Relaxed structures: Ni3Sn2Bi2

Films of Ni3Sn2Bi2 with (001) faces were cut to different thicknesses. Each has the bulk's composition, and bare surfaces. Indices refer to the conventional cell of the ordered crystal (C2/m). The in-plane lattice was held at the bulk's, and all atoms relaxed.

Ni3Sn2Bi2 (C2/m), relaxed in r2SCAN (VASP):
{"group": "C2/m", "cell": {"a": 12.497, "b": 4.1, "c": 5.476, "beta": 105.41}, "sites": [["Bi", "4i", 0.1688, 0, 0.8028], ["Ni", "2a", 0, 0, 0], ["Ni", "4i", 0.2144, 0, 0.3347], ["Sn", "4i", 0.0733, 0.5, 0.3064]]}

The (001) surface of Ni3Sn2Bi2 (C2/m), 5.2 Å film, relaxed in r2SCAN (VASP):
7
Lattice="4.0997 0 0 -2.0498 6.2464 0 0 0 16.4918" pbc="T T F"
Bi 0 0.463 6.367
Sn 0 3.429 7.375
Ni 2.05 1.959 7.551
Ni 2.05 4.722 8.246
Ni 0 1.238 8.94
Sn 0 6.015 9.117
Bi 2.05 2.734 10.125

The (001) surface of Ni3Sn2Bi2 (C2/m), 5.2 Å film, relaxed in PBEsol (VASP):
7
Lattice="4.0813 0 0 -2.0406 6.2059 0 0 0 16.4918" pbc="T T F"
Bi 0 0.439 6.38
Sn 0 3.416 7.36
Ni 2.041 1.945 7.557
Ni 2.041 4.691 8.246
Ni 0 1.231 8.935
Sn 0 5.966 9.132
Bi 2.041 2.737 10.111

The (001) surface of Ni3Sn2Bi2 (C2/m), 10.5 Å film, relaxed in r2SCAN (VASP):
14
Lattice="4.0997 0 0 -2.0498 6.2464 0 0 0 21.7194" pbc="T T F"
Bi 0 1.774 6.705
Sn 0 5.071 6.742
Ni 2.05 3.517 6.777
Ni 2.05 5.722 8.159
Bi 2.05 3.335 9.326
Ni 0 1.673 9.391
Sn 2.05 0.052 9.739
Sn 0 1.62 11.981
Ni 0 6.246 12.329
Bi 2.05 4.583 12.393
Ni 2.05 2.196 13.56
Ni 2.05 4.402 14.943
Sn 0 2.848 14.978
Bi 0 6.144 15.014

The (001) surface of Ni3Sn2Bi2 (C2/m), 10.5 Å film, relaxed in PBEsol (VASP):
14
Lattice="4.0813 0 0 -2.0406 6.2059 0 0 0 21.7194" pbc="T T F"
Bi 0 1.749 6.741
Ni 2.041 3.486 6.796
Sn 0 5.032 6.766
Ni 2.041 5.67 8.177
Bi 2.041 3.302 9.348
Ni 0 1.642 9.399
Sn 2.041 0.02 9.753
Sn 0 1.641 11.967
Ni 2.041 0.02 12.321
Bi 2.041 4.566 12.371
Ni 2.041 2.197 13.542
Ni 2.041 4.382 14.924
Sn 0 2.836 14.954
Bi 0 6.118 14.979

The (001) surface of Ni3Sn2Bi2 (C2/m), 15.7 Å film, relaxed in r2SCAN (VASP):
21
Lattice="4.0997 0 0 -2.0498 6.2464 0 0 0 26.947" pbc="T T F"
Sn 0 4.166 6.722
Ni 2.05 2.59 6.807
Bi 0 0.849 6.986
Ni 2.05 4.76 8.253
Bi 2.05 2.328 9.309
Ni 0 0.667 9.82
Sn 0 5.19 9.811
Ni 2.05 1.018 11.683
Sn 0 2.738 11.88
Bi 2.05 5.615 12.417
Ni 2.05 3.197 13.473
Bi 2.05 0.78 14.53
Sn 0 3.656 15.067
Ni 2.05 5.376 15.264
Sn 0 1.204 17.136
Ni 0 5.728 17.127
Bi 2.05 4.066 17.638
Ni 2.05 1.634 18.694
Bi 0 5.545 19.961
Ni 2.05 3.804 20.14
Sn 0 2.228 20.225

The (001) surface of Ni3Sn2Bi2 (C2/m), 15.7 Å film, relaxed in PBEsol (VASP):
21
Lattice="4.0813 0 0 -2.0406 6.2059 0 0 0 26.947" pbc="T T F"
Ni 2.041 2.731 6.847
Sn 0 4.296 6.756
Bi 0 1.003 7.05
Ni 2.041 4.883 8.278
Bi 2.041 2.473 9.357
Sn 0 5.296 9.821
Ni 0 0.801 9.866
Ni 2.041 1.041 11.706
Sn 0 2.735 11.901
Bi 2.041 5.579 12.414
Ni 2.041 3.176 13.473
Bi 2.041 0.773 14.533
Sn 0 3.618 15.046
Ni 2.041 5.311 15.241
Sn 0 1.057 17.126
Ni 0 5.552 17.081
Bi 2.041 3.88 17.59
Ni 2.041 1.47 18.669
Bi 0 5.35 19.897
Ni 2.041 3.622 20.1
Sn 0 2.057 20.191
